Relaxed structures: PdO

One point defect at a time was put into PdO: O vacancy; Pd vacancy; H interstitial. The perfect cell has 32 atoms. Its lattice was held, and the atoms relaxed.

A neutral O vacancy in PdO (P42/mmc), 32-atom cell, relaxed in r2SCAN (VASP):
{"group": "I-42m", "cell": {"a": 8.643, "c": 10.746}, "sites": [["O", "2b", 0, 0, 0.5], ["O", "4c", 0, 0.5, 0], ["O", "4d", 0, 0.5, 0.25], ["O", "4e", 0, 0, 0.239], ["O", "8i", 0.2493, 0.2493, 0.7511], ["O", "8i", 0.2499, 0.2499, 0.5022], ["Pd", "8i", 0.1173, 0.1173, 0.8889], ["Pd", "8i", 0.1251, 0.1251, 0.3724], ["Pd", "16j", 0.1243, 0.3738, 0.1262]]}

A neutral O vacancy in PdO (P42/mmc), 32-atom cell, relaxed in PBEsol (VASP):
{"group": "I-42m", "cell": {"a": 8.585, "c": 10.671}, "sites": [["O", "2b", 0, 0, 0.5], ["O", "4c", 0, 0.5, 0], ["O", "4d", 0, 0.5, 0.25], ["O", "4e", 0, 0, 0.2393], ["O", "8i", 0.2487, 0.2487, 0.7512], ["O", "8i", 0.2499, 0.2499, 0.0021], ["Pd", "8i", 0.1168, 0.1168, 0.8891], ["Pd", "8i", 0.1252, 0.1252, 0.3726], ["Pd", "16j", 0.1244, 0.3739, 0.1262]]}

A neutral H interstitial in PdO (P42/mmc), 32-atom cell, relaxed in r2SCAN (VASP):
{"group": "Fmmm", "cell": {"a": 10.746, "b": 12.223, "c": 12.223}, "sites": [["H", "4a", 0, 0, 0], ["O", "32p", 0.1251, 0.1251, 0.3753], ["O", "32p", 0.1252, 0.1262, 0.1258], ["Pd", "8h", 0, 0.1257, 0.5], ["Pd", "8h", 0, 0.133, 0], ["Pd", "16j", 0.25, 0.25, 0.1258], ["Pd", "16m", 0, 0.1254, 0.2507], ["Pd", "16n", 0.25, 0, 0.1249]]}

A neutral H interstitial in PdO (P42/mmc), 32-atom cell, relaxed in PBEsol (VASP):
{"group": "Fmmm", "cell": {"a": 10.671, "b": 12.141, "c": 12.141}, "sites": [["H", "4a", 0, 0, 0], ["O", "32p", 0.1251, 0.1251, 0.3751], ["O", "32p", 0.1253, 0.1262, 0.1261], ["Pd", "8h", 0, 0.1256, 0.5], ["Pd", "8h", 0, 0.1341, 0], ["Pd", "16j", 0.25, 0.25, 0.1261], ["Pd", "16m", 0, 0.1254, 0.2506], ["Pd", "16n", 0.25, 0, 0.125]]}
